Orthorhombic W2CuPt from first principles

This crystal was built from W2IrPt (Pmm2; itself made from MoIr by substitution) by replacing Ir by Cu.

Method
We optimised the atoms and lattice with plane-wave r2SCAN in VASP, keeping the symmetry. We then ran WC (ABINIT) on the result. For comparison we relaxed it with PBEsol (GPAW) and the machine-learned potential SevenNet-l3i5.

Computing times, on virtual CPUs of a shared Intel Xeon server
Method | k-points | One run
r2SCAN (VASP) | 14×8×8 | not given
r2SCAN (GPAW) | 14×8×8 | 3.6 min on 8 CPUs
PBEsol (GPAW) | 14×8×8 | 1.8 min on 6 CPUs
WC (ABINIT) | 14×8×8 | not given
SevenNet-l3i5 | n/a | under 1 s on 1 CPU
One run is the wall time to compute the 4-atom cell from scratch, at fixed geometry with those k-points, plus any analysis of its bands, orbitals and charges, which differs between methods.

The Fermi velocity is from interpolated bands, which at times puts it 10 to 20% too low. The density of states is a broadened average over interpolated bands, and can be 20% or more from the value at the Fermi level itself.

Properties
Property | r2SCAN | PBEsol | SevenNet-l3i5 | WC
Formation energy (eV/atom) | 0.058 | 0.036 | 0.048 | n/a
Volume per atom (Å³) | 14.65 | 14.42 | 14.89 | n/a
Density of states at E_F (states/eV per atom) | 0.48 | 0.52 | n/a | 0.54
Mean Fermi velocity (10⁵ m/s) | 4.4 | 4.0 | n/a | 4.0

It has no band gap in r2SCAN.

Stability
At 0 K, SevenNet-l3i5 finds it unstable against strain. In r2SCAN it is unstable against its elements.

Structure
Orthorhombic, Pmm2 (No. 25), with a = 2.707 Å, b = 4.423 Å, c = 4.895 Å
W 1a (0, 0, 0.163), 1b (0, 1/2, 0.848)
Cu 1d (1/2, 1/2, 0.343)
Pt 1c (1/2, 0, 0.647)